Ni2BrCl3 (P1)

Ni2BrCl3 was derived from PdCl2 (P21/c) by replacing Pd by Ni, then replacing 25% of the Cl by Br in an ordered pattern, then rearranging the Br and Cl atoms into a pattern of space group P1.

How was it computed?
Our DFT code relaxed the cell in r2SCAN+rVV10, with our DFT code's soft PAW datasets, plane waves to 500 eV, Gaussian smearing of 0.02 eV. That geometry also served for the hybrid HSE06 (VASP) and MS1 (VASP). A copy was also relaxed with rVV10 (our DFT code).

Computing times, on virtual CPUs of a shared AMD EPYC server
Method | k-points | One run
r2SCAN+rVV10 (our DFT code) | 5×4×4 | 2.6 min on 1 CPU
r2SCAN+rVV10 (VASP) | 5×4×4 | not given
rVV10 (our DFT code) | 5×4×4 | 1.7 min on 1 CPU
r2SCAN (our DFT code) | 5×4×4 | 95 s on 1 CPU
MS1 (VASP) | 5×4×4 | not given
B3LYP (our DFT code) | 3×3×3 | 71 s on 2 CPUs
HSE06 (VASP) | 3×3×3 | not given
PBEsol+DMFT (w2dynamics) | 6×6×6 | not given
One run is the wall time to compute the 12-atom cell from scratch, at fixed geometry with those k-points, plus any analysis of its bands, orbitals and charges, which differs between methods. DMFT's k-points and times are for primitive cells, which can have fewer atoms, and one run covers its bands and all the iterations of its loop.

The properties listed below are for a state with no moment on Ni. The formation energy's elemental references include the Br2 molecule. MS1 is a meta-GGA “made simple”, with one fitted parameter. MS1 typically makes a semiconductor's gap 0.6 eV too narrow.

Where are the atoms?
The crystal is triclinic (P1). Its primitive cell in POSCAR format:
Ni2BrCl3
1.0
5.4481 -3.8729 0.4858
-5.396 -3.9041 -0.4028
1.4268 -3.938 -5.8173
Br Cl Ni
2 6 4
Direct
0.3564 0.1096 0.6779
0.79 0.048 0.8276
0.8516 0.632 0.6833
0.1468 0.3757 0.3129
0.6454 0.877 0.3271
0.3069 0.5296 0.8178
0.6919 0.4728 0.1784
0.1886 0.9591 0.1885
0.9978 0.0035 0.498
0.5021 0.5037 0.4973
0.4991 0.5028 0.9984
0.9936 0.9954 0.0132

What does the calculation predict?
Property | Method and value
Band gap (eV) | r2SCAN+rVV10 gives 0.27, HSE06 gives 2.41, rVV10 gives 0.00, MS1 gives 0.55
Formation energy (eV/atom) | r2SCAN+rVV10 gives −0.703, rVV10 gives −0.633
Volume per atom (Å³) | r2SCAN+rVV10 gives 20.99, rVV10 gives 21.62
Bulk modulus (GPa) | rVV10 gives 25
Harmonic-mean electron mass (m_e) | MS1 gives 1.441
Harmonic-mean hole mass (m_e) | MS1 gives 4.07

Dynamical mean-field theory (PBEsol+DMFT in w2dynamics; U = 8.9 eV and J = 0.93 eV on Ni d; a static U of 3 eV on Br p and 4 eV on Cl p) describes the paramagnet at 600 K. Such results depend on U and J, and a gap is typically 0.6 eV off. The paramagnet is an insulator, whose states are 40% Ni d just below the gap and 84% just above. It has a gap of about 3.6 eV and unscreened d moments of up to 1.8 μB.

What is known of its stability?
At 0 K, rVV10 finds no imaginary vibration at the zone centre.